Relaxed structures: La2C2N4ClF

In La2C2N4ClF, every N atom was replaced by P or As. Each began in the structure of La2C2N4ClF, and the atoms and the lattice relaxed within its symmetry.

La2C2N4ClF (Pm), relaxed in HSE06 (VASP):
{"group": "Pm", "cell": {"a": 5.409, "b": 3.881, "c": 7.318, "beta": 95.15}, "sites": [["C", "1a", 0.6513, 0, 0.1479], ["C", "1b", 0.3747, 0.5, 0.8555], ["Cl", "1b", 0.7195, 0.5, 0.4642], ["F", "1a", 0.1615, 0, 0.5008], ["La", "1a", 0.8789, 0, 0.7629], ["La", "1b", 0.1638, 0.5, 0.2597], ["N", "1a", 0.4321, 0, 0.1703], ["N", "1a", 0.8743, 0, 0.1229], ["N", "1b", 0.1499, 0.5, 0.8772], ["N", "1b", 0.594, 0.5, 0.8384]]}

La2C2N4ClF (Pm), relaxed in N12 (VASP):
{"group": "Pm", "cell": {"a": 5.378, "b": 3.844, "c": 7.268, "beta": 94.99}, "sites": [["C", "1a", 0.6506, 0, 0.1481], ["C", "1b", 0.3762, 0.5, 0.8554], ["Cl", "1b", 0.718, 0.5, 0.4642], ["F", "1a", 0.1596, 0, 0.4999], ["La", "1a", 0.8797, 0, 0.7628], ["La", "1b", 0.1639, 0.5, 0.2609], ["N", "1a", 0.4315, 0, 0.1705], ["N", "1a", 0.873, 0, 0.1237], ["N", "1b", 0.1519, 0.5, 0.8755], ["N", "1b", 0.5956, 0.5, 0.8391]]}

La2C2P4ClF (Pm), unstable to distortion according to a learned potential, relaxed in PBEsol (VASP):
{"group": "Pm", "cell": {"a": 6.416, "b": 4.561, "c": 7.315, "beta": 104.04}, "sites": [["C", "1a", 0.6674, 0, 0.1684], ["C", "1b", 0.3279, 0.5, 0.8231], ["Cl", "1b", 0.8114, 0.5, 0.4469], ["F", "1a", 0.1352, 0, 0.5186], ["La", "1a", 0.8511, 0, 0.6771], ["La", "1b", 0.1964, 0.5, 0.3539], ["P", "1a", 0.4626, 0, 0.266], ["P", "1a", 0.8932, 0, 0.0998], ["P", "1b", 0.1196, 0.5, 0.9177], ["P", "1b", 0.5352, 0.5, 0.7285]]}

La2C2P4ClF (Pm), unstable to distortion according to a learned potential, relaxed in N12 (VASP):
{"group": "Pm", "cell": {"a": 6.452, "b": 4.599, "c": 7.335, "beta": 103.41}, "sites": [["C", "1a", 0.6638, 0, 0.1743], ["C", "1b", 0.3294, 0.5, 0.8194], ["Cl", "1b", 0.8209, 0.5, 0.4509], ["F", "1a", 0.1314, 0, 0.5163], ["La", "1a", 0.8533, 0, 0.6785], ["La", "1b", 0.1995, 0.5, 0.349], ["P", "1a", 0.4679, 0, 0.2789], ["P", "1a", 0.8793, 0, 0.0979], ["P", "1b", 0.1244, 0.5, 0.9129], ["P", "1b", 0.5302, 0.5, 0.722]]}

La2C2As4ClF (Pm), unstable to distortion according to a learned potential, relaxed in PBEsol (VASP):
{"group": "Pm", "cell": {"a": 6.038, "b": 4.976, "c": 7.775, "beta": 92.76}, "sites": [["As", "1a", 0.722, 0, 0.4535], ["As", "1a", 0.9461, 0, 0.8813], ["As", "1b", 0.0491, 0.5, 0.1189], ["As", "1b", 0.2451, 0.5, 0.5552], ["C", "1a", 0.8658, 0, 0.6592], ["C", "1b", 0.1236, 0.5, 0.3429], ["Cl", "1b", 0.5876, 0.5, 0.8754], ["F", "1a", 0.4845, 0, 0.0981], ["La", "1a", 0.4237, 0, 0.7803], ["La", "1b", 0.5525, 0.5, 0.2352]]}

La2C2As4ClF (Pm), unstable to distortion according to a learned potential, relaxed in N12 (VASP):
{"group": "Pm", "cell": {"a": 6.145, "b": 5.009, "c": 7.994, "beta": 93.68}, "sites": [["As", "1a", 0.7034, 0, 0.4524], ["As", "1a", 0.952, 0, 0.857], ["As", "1b", 0.0454, 0.5, 0.1399], ["As", "1b", 0.2637, 0.5, 0.5546], ["C", "1a", 0.853, 0, 0.6475], ["C", "1b", 0.1332, 0.5, 0.353], ["Cl", "1b", 0.5832, 0.5, 0.8867], ["F", "1a", 0.4864, 0, 0.0902], ["La", "1a", 0.4353, 0, 0.7831], ["La", "1b", 0.5443, 0.5, 0.2356]]}
